Relaxed structures: SrZn2P2

In SrZn2P2, every P atom was replaced by N, As or Sb. Each began in the structure of SrZn2P2, and the atoms and the lattice relaxed within its symmetry.

SrZn2P2 (P-3m1), relaxed in PBE+rVV10L (VASP):
{"group": "P-3m1", "cell": {"a": 4.093, "c": 7.09}, "sites": [["P", "2d", "1/3", "2/3", 0.2736], ["Sr", "1a", 0, 0, 0], ["Zn", "2d", "1/3", "2/3", 0.63]]}

SrZn2P2 (P-3m1), relaxed in PBE+D3(BJ) (CP2K):
{"group": "P-3m1", "cell": {"a": 4.058, "c": 7.022}, "sites": [["P", "2d", "1/3", "2/3", 0.2729], ["Sr", "1a", 0, 0, 0], ["Zn", "2d", "1/3", "2/3", 0.6308]]}

SrZn2N2 (P-3m1), relaxed in PBEsol (ABINIT):
{"group": "P-3m1", "cell": {"a": 3.504, "c": 6.187}, "sites": [["N", "2d", "1/3", "2/3", 0.2755], ["Sr", "1a", 0, 0, 0], ["Zn", "2d", "1/3", "2/3", 0.63]]}

SrZn2N2 (P-3m1), relaxed in PBE+rVV10L (VASP):
{"group": "P-3m1", "cell": {"a": 3.554, "c": 6.255}, "sites": [["N", "2d", "1/3", "2/3", 0.2742], ["Sr", "1a", 0, 0, 0], ["Zn", "2d", "1/3", "2/3", 0.6295]]}

SrZn2N2 (P-3m1), relaxed in PBE+D3(BJ) (CP2K):
{"group": "P-3m1", "cell": {"a": 3.533, "c": 6.228}, "sites": [["N", "2d", "1/3", "2/3", 0.2738], ["Sr", "1a", 0, 0, 0], ["Zn", "2d", "1/3", "2/3", 0.6299]]}

SrZn2As2 (P-3m1), relaxed in PBE+rVV10L (VASP):
{"group": "P-3m1", "cell": {"a": 4.241, "c": 7.274}, "sites": [["As", "2d", "1/3", "2/3", 0.2697], ["Sr", "1a", 0, 0, 0], ["Zn", "2d", "1/3", "2/3", 0.6294]]}

SrZn2As2 (P-3m1), relaxed in PBE+D3(BJ) (CP2K):
{"group": "P-3m1", "cell": {"a": 4.202, "c": 7.205}, "sites": [["As", "2d", "1/3", "2/3", 0.2688], ["Sr", "1a", 0, 0, 0], ["Zn", "2d", "1/3", "2/3", 0.629]]}

SrZn2Sb2 (P-3m1), relaxed in PBE+rVV10L (VASP):
{"group": "P-3m1", "cell": {"a": 4.534, "c": 7.702}, "sites": [["Sb", "2d", "1/3", "2/3", 0.2694], ["Sr", "1a", 0, 0, 0], ["Zn", "2d", "1/3", "2/3", 0.6345]]}

SrZn2As2 (P-3m1), held on the lattice of SrZn2P2, relaxed in PBE+rVV10L (VASP):
{"group": "P-3m1", "cell": {"a": 4.093, "c": 7.09}, "sites": [["As", "2d", "1/3", "2/3", 0.2661], ["Sr", "1a", 0, 0, 0], ["Zn", "2d", "1/3", "2/3", 0.628]]}

SrZn2As2 (P-3m1), held on the lattice of SrZn2P2, relaxed in PBE+D3(BJ) (CP2K):
{"group": "P-3m1", "cell": {"a": 4.058, "c": 7.022}, "sites": [["As", "2d", "1/3", "2/3", 0.2648], ["Sr", "1a", 0, 0, 0], ["Zn", "2d", "1/3", "2/3", 0.6263]]}
